Relaxed structures: AuCu2Sn4

The outermost plane of Sn on both faces of a (0001) film of AuCu2Sn4 was replaced by In, Pb or Bi. The film has 7 atoms in its cell. They relaxed, at the in-plane lattice that an earlier step gave it.

A (0001) film of AuCu2Sn4, about 9 Å thick (on the ordered crystal's own axes), relaxed in PBEsol (our DFT code):
7
Lattice="4.3503 0 0 -2.1752 3.7675 0 0 0 20.0694" pbc="T T F"
Sn 0 0 6.452
Cu 0 2.512 7.409
Sn 2.175 1.256 8.517
Au 0 2.512 10.035
Sn 0 0 11.553
Cu 0 2.512 12.661
Sn 2.175 1.256 13.618

A (0001) film of AuCu2Sn4, about 9 Å thick (on the ordered crystal's own axes), relaxed in r2SCAN (VASP):
7
Lattice="4.3503 0 0 -2.1752 3.7675 0 0 0 20.0694" pbc="T T F"
Sn 0 0 6.387
Cu 0 2.512 7.395
Sn 2.175 1.256 8.419
Au 0 2.512 10.035
Sn 0 0 11.651
Cu 0 2.512 12.674
Sn 2.175 1.256 13.683

A (0001) film of AuCu2Sn4, about 9 Å thick (on the ordered crystal's own axes), with In for the outermost Sn, relaxed in PBEsol (our DFT code):
7
Lattice="4.3503 0 0 -2.1752 3.7675 0 0 0 20.1679" pbc="T T F"
In 0 0 6.636
Cu 0 2.512 7.492
Sn 2.175 1.256 8.656
Au 0 2.512 10.084
Sn 0 0 11.512
Cu 0 2.512 12.676
In 2.175 1.256 13.532

A (0001) film of AuCu2Sn4, about 9 Å thick (on the ordered crystal's own axes), with In for the outermost Sn, relaxed in r2SCAN (VASP):
7
Lattice="4.3503 0 0 -2.1752 3.7675 0 0 0 20.1679" pbc="T T F"
In 0 0 6.55
Cu 0 2.512 7.464
Sn 2.175 1.256 8.616
Au 0 2.512 10.084
Sn 0 0 11.552
Cu 0 2.512 12.704
In 2.175 1.256 13.618

A (0001) film of AuCu2Sn4, about 9 Å thick (on the ordered crystal's own axes), with Pb for the outermost Sn, relaxed in PBEsol (our DFT code):
7
Lattice="4.3503 0 0 -2.1752 3.7675 0 0 0 20.1679" pbc="T T F"
Pb 0 0 6.335
Cu 0 2.512 7.502
Sn 2.175 1.256 8.54
Au 0 2.512 10.084
Sn 0 0 11.628
Cu 0 2.512 12.666
Pb 2.175 1.256 13.833

A (0001) film of AuCu2Sn4, about 9 Å thick (on the ordered crystal's own axes), with Pb for the outermost Sn, relaxed in r2SCAN (VASP):
7
Lattice="4.3503 0 0 -2.1752 3.7675 0 0 0 20.1679" pbc="T T F"
Pb 0 0 6.234
Cu 0 2.512 7.488
Sn 2.175 1.256 8.449
Au 0 2.512 10.084
Sn 0 0 11.719
Cu 0 2.512 12.68
Pb 2.175 1.256 13.934

A (0001) film of AuCu2Sn4, about 9 Å thick (on the ordered crystal's own axes), with Bi for the outermost Sn, relaxed in PBEsol (our DFT code):
7
Lattice="4.3503 0 0 -2.1752 3.7675 0 0 0 20.1679" pbc="T T F"
Bi 0 0 6.323
Cu 0 2.512 7.454
Sn 2.175 1.256 8.591
Au 0 2.512 10.084
Sn 0 0 11.577
Cu 0 2.512 12.714
Bi 2.175 1.256 13.845

A (0001) film of AuCu2Sn4, about 9 Å thick (on the ordered crystal's own axes), with Bi for the outermost Sn, relaxed in r2SCAN (VASP):
7
Lattice="4.3503 0 0 -2.1752 3.7675 0 0 0 20.1679" pbc="T T F"
Bi 0 0 6.249
Cu 0 2.512 7.429
Sn 2.175 1.256 8.534
Au 0 2.512 10.084
Sn 0 0 11.634
Cu 0 2.512 12.739
Bi 2.175 1.256 13.919
